Orthorhombic V2Mo3Ge2Si from first principles

The starting structure is that of Ta2Mo3Si3 (Ibam), with Ta replaced by V, and the Si on one of its sites replaced by Ge.

Method
VASP relaxed the atoms and the lattice in PBE, with PBE PAW potentials (Si, V_pv, Ge_d, Mo_pv), a 520 eV cutoff, Gaussian smearing of 0.1 eV and 6×6×6 k-points along the computed cell's own vectors. The spins are collinear and spin–orbit coupling is left out, so no moment has an orbital part. An atom's moment is the part within a sphere round it, so the atoms' moments needn't add up to the cell's.

Computing times, on virtual CPUs of a shared Intel Xeon server
Method | k-points | Work | Runs | Total CPU time
PBE (VASP) | 6×6×6 | 1 cell of 16 atoms, relaxed | 5 | 3.9 h
A total includes any relaxation, mostly from another method's geometry, and further runs for band edges, spin states, other properties or references, whose cells and meshes can differ.

The PBE formation energy is against the pure elements, each relaxed by the same method, and has no fitted corrections. In a test on known compounds, such values lay typically 0.05 eV per atom from measured enthalpies, and over 0.18 in one case of ten. It doesn't show whether the crystal is stable against other compounds.

Structure
The crystal is orthorhombic (Ibam). Its 16-atom cell in JSON:
{"lattice_angstrom": [[-4.8704, 4.8173, 2.4688], [4.8704, -4.8173, 2.4688], [4.8704, 4.8173, -2.4688]], "species": ["Si", "Si", "V", "V", "V", "V", "Ge", "Ge", "Ge", "Ge", "Mo", "Mo", "Mo", "Mo", "Mo", "Mo"], "fractional": [[0.25, 0.25, 0.0], [0.75, 0.75, 0.0], [0.5731, 0.7228, 0.2959], [0.4269, 0.2772, 0.7041], [0.0731, 0.7772, 0.8502], [0.9269, 0.2228, 0.1498], [0.6678, 0.1711, 0.8389], [0.3322, 0.8289, 0.1611], [0.1678, 0.3289, 0.4967], [0.8322, 0.6711, 0.5033], [0.2775, 0.5747, 0.8522], [0.7225, 0.4253, 0.1478], [0.2225, 0.0747, 0.2972], [0.7775, 0.9253, 0.7028], [0.25, 0.75, 0.5], [0.75, 0.25, 0.5]]}

Spin moments in μB, in the same order of atoms:
PBE: 0.00 0.00 0.00 0.00 0.00 0.00 0.00 0.00 0.00 0.00 0.00 0.00 0.00 0.00 0.00 0.00

Results
Property | Method and value
Net spin moment of the 16-atom cell | PBE gives 0.00 μB
Formation energy | PBE gives −0.309 eV/atom
Volume | PBE gives 14.48 Å³ per atom

In PBE the state given has no atom with a moment of 0.1 μB or more, and no gap or one of under 0.1 eV. Its spins started with sizes of 2.5 μB on V. The crystal was first relaxed from a start with parallel spins, and two other patterns of signs were then tried at that geometry. Both ended with much the same moments as the first. An order that wasn't tried may lie lower. The relaxation kept the symmetry of the atoms and their starting spins. Any distortions of under 0.02 Å were then averaged out.